Relaxed structures: Cu2CoSnSe4

Shear strain was applied to Cu2CoSnSe4 between [100] and [010]. The strain is the decrease of the right angle between them, in hundredths of a radian. Only the atoms relaxed in the strained cells.

Cu2CoSnSe4 (Fmm2), spin-polarized, relaxed in LDA (VASP):
{"group": "Fmm2", "cell": {"a": 7.848, "b": 7.861, "c": 10.901}, "sites": [["Co", "4a", 0, 0, 0.0005], ["Cu", "8b", 0.25, 0.25, 0.2501], ["Se", "8c", 0, 0.2211, 0.1331], ["Se", "8d", 0.2199, 0, 0.8669], ["Sn", "4a", 0, 0, 0.4994]]}

Cu2CoSnSe4 (Fmm2), +0.75% shear strain between [100] and [010], spin-polarized, relaxed in LDA (VASP):
{"group": "C2", "cell": {"a": 7.848, "b": 10.901, "c": 5.533, "beta": 134.74}, "sites": [["Co", "2a", 0, 0.9995, 0], ["Cu", "2b", 0, 0.2498, 0.5], ["Cu", "2b", 0, 0.75, 0.5], ["Se", "4c", 0.2201, 0.1331, 0.0005], ["Se", "4c", 0.2213, 0.867, 0.4422], ["Sn", "2a", 0, 0.5005, 0]]}

Cu2CoSnSe4 (Fmm2), +1.5% shear strain between [100] and [010], spin-polarized, relaxed in LDA (VASP):
{"group": "C2", "cell": {"a": 7.848, "b": 10.901, "c": 5.512, "beta": 134.52}, "sites": [["Co", "2a", 0, 0.9995, 0], ["Cu", "2b", 0, 0.2497, 0.5], ["Cu", "2b", 0, 0.7501, 0.5], ["Se", "4c", 0.2204, 0.1331, 0.001], ["Se", "4c", 0.2216, 0.867, 0.4422], ["Sn", "2a", 0, 0.5005, 0]]}

Cu2CoSnSe4 (Fmm2), +2.25% shear strain between [100] and [010], spin-polarized, relaxed in LDA (VASP):
{"group": "C2", "cell": {"a": 7.849, "b": 10.901, "c": 7.862, "beta": 91.29}, "sites": [["Co", "2a", 0, 0.0004, 0], ["Co", "2b", 0, 0.5005, 0.5], ["Cu", "4c", 0.25, 0.2497, 0.25], ["Cu", "4c", 0.25, 0.2505, 0.75], ["Se", "4c", 0.0009, 0.6331, 0.279], ["Se", "4c", 0.0009, 0.133, 0.779], ["Se", "4c", 0.2198, 0.3669, 0.4991], ["Se", "4c", 0.2199, 0.8669, 0.9992], ["Sn", "2a", 0, 0.4995, 0], ["Sn", "2b", 0, 0.9994, 0.5]]}
